Relaxed structures: PtCuTe2

In PtCuTe2, a fraction x of the Te atoms was replaced by S. Every composition used one cell of 8 atoms with 4 of these sites, and the atoms and the lattice relaxed.

PtCuTe2 (P4/mmm), relaxed in r2SCAN (our DFT code):
{"group": "P4/mmm", "cell": {"a": 3.905, "c": 5.507}, "sites": [["Cu", "1a", 0, 0, 0], ["Pt", "1d", 0.5, 0.5, 0.5], ["Te", "1b", 0, 0, 0.5], ["Te", "1c", 0.5, 0.5, 0]]}

PtCuTe2 (P4/mmm), relaxed in PBEsol (GPAW):
{"group": "P4/mmm", "cell": {"a": 3.863, "c": 5.45}, "sites": [["Cu", "1a", 0, 0, 0], ["Pt", "1d", 0.5, 0.5, 0.5], ["Te", "1b", 0, 0, 0.5], ["Te", "1c", 0.5, 0.5, 0]]}

Pt2Cu2Te3S (I4/mmm), unstable to distortion according to a learned potential, relaxed in PBEsol (GPAW):
{"group": "I4/mmm", "cell": {"a": 5.316, "c": 10.767}, "sites": [["Cu", "4e", 0, 0, 0.2291], ["Pt", "4c", 0, 0.5, 0], ["S", "2a", 0, 0, 0], ["Te", "2b", 0, 0, 0.5], ["Te", "4d", 0, 0.5, 0.25]]}

PtCuTeS (I-4m2), unstable to distortion according to a learned potential, relaxed in PBEsol (GPAW):
{"group": "I-4m2", "cell": {"a": 5.241, "c": 10.338}, "sites": [["Cu", "4e", 0, 0, 0.2335], ["Pt", "4f", 0, 0.5, 0.5144], ["S", "2a", 0, 0, 0], ["S", "2d", 0, 0.5, 0.75], ["Te", "2b", 0, 0, 0.5], ["Te", "2c", 0, 0.5, 0.25]]}

Pt2Cu2TeS3 (I4/mmm), unstable to distortion according to a learned potential, relaxed in PBEsol (GPAW):
{"group": "I4/mmm", "cell": {"a": 5.044, "c": 10.201}, "sites": [["Cu", "4c", 0, 0.5, 0], ["Pt", "4e", 0, 0, 0.2375], ["S", "2a", 0, 0, 0], ["S", "4d", 0, 0.5, 0.25], ["Te", "2b", 0, 0, 0.5]]}

PtCuS2 (P4/mmm), relaxed in r2SCAN (our DFT code):
{"group": "P4/mmm", "cell": {"a": 3.513, "c": 4.933}, "sites": [["Cu", "1a", 0, 0, 0], ["Pt", "1d", 0.5, 0.5, 0.5], ["S", "1b", 0, 0, 0.5], ["S", "1c", 0.5, 0.5, 0]]}

PtCuS2 (P4/mmm), relaxed in PBEsol (GPAW):
{"group": "P4/mmm", "cell": {"a": 3.484, "c": 4.898}, "sites": [["Cu", "1a", 0, 0, 0], ["Pt", "1d", 0.5, 0.5, 0.5], ["S", "1b", 0, 0, 0.5], ["S", "1c", 0.5, 0.5, 0]]}
